Nb2CoRu3 (Cmmm)

This crystal was built from Ti2CoAl3 (Cmmm; itself made from TiAl2 by substitution) by replacing Ti by Nb, then replacing Al by Ru.

We optimised the atoms and lattice with plane-wave r2SCAN in VASP, keeping the symmetry. For comparison we relaxed it with the machine-learned potential PET-OMat-S.

Computing times, on virtual CPUs of a shared Intel Xeon server
Method | k-points | One run
r2SCAN (VASP) | 10×10×9 | not given
r2SCAN (GPAW) | 10×10×9 | 7.7 min on 8 CPUs
mBEEF (VASP) | 10×10×9 | not given
RPA@PBEsol (VASP) | n/a | not given
PET-OMat-S | n/a | under 1 s on 1 CPU
PBEsol+DMFT (w2dynamics) | 10×10×10 | not given
One run is the wall time to compute the 6-atom cell from scratch, at fixed geometry with those k-points, plus any analysis of its bands, orbitals and charges, which differs between methods. The RPA's time for a cell covers about twenty starts of its program, on the primitive cell and several k-meshes, which count as one run. DMFT's k-points and times are for primitive cells, which can have fewer atoms, and one run covers its bands and all the iterations of its loop.

The properties listed below are for a state with no moment on Co. The density of states is a broadened average over interpolated bands, and can be 20% or more from the value at the Fermi level itself.

{"space_group": "Cmmm (No. 65)", "abc_angstrom": [3.854, 11.987, 3.734], "angles": [90, 90, 90], "sites": [["Ru", "2d", 0, 0, 0.5], ["Ru", "4j", 0, 0.3396, 0.5], ["Nb", "4i", 0, 0.1514, 0], ["Co", "2b", 0, 0.5, 0]]}

At 0 K, PET-OMat-S finds no imaginary vibration in a supercell of 48 atoms. The RPA's numerical error is about 5 meV per atom in a crystal with a clear gap and 15 in one without (40 in a magnetic metal), or at times three times that, so it doesn't resolve smaller differences. Its formation energies count from magnetic elements whose own energies can be 0.1 to 0.2 eV per atom off. In RPA@PBEsol (VASP), at the r2SCAN geometry and so with some strain energy, this crystal's formation energy from the elements is −0.176 eV/atom.

Property | Method and value
Formation energy (eV/atom) | r2SCAN gives −0.178, PET-OMat-S gives −0.152
Volume per atom (Å³) | r2SCAN gives 14.37, PET-OMat-S gives 14.73
Bulk modulus (GPa) | PET-OMat-S gives 235
Density of states at E_F (states/eV per atom) | r2SCAN gives 0.86

It has no band gap in r2SCAN, and the states at the Fermi level are mainly Ru d and Co d. Dynamical mean-field theory (PBEsol+DMFT in w2dynamics; U = 7.3 eV and J = 0.88 eV on Co d; U = 3 eV and J = 0.48 eV on Nb d; U = 4.7 eV and J = 0.62 eV on Ru d) describes the paramagnet at 600 K. Such results depend on U and J. The paramagnet is a Fermi liquid. It has a mass enhancement of 1.3 and no large unscreened d moment.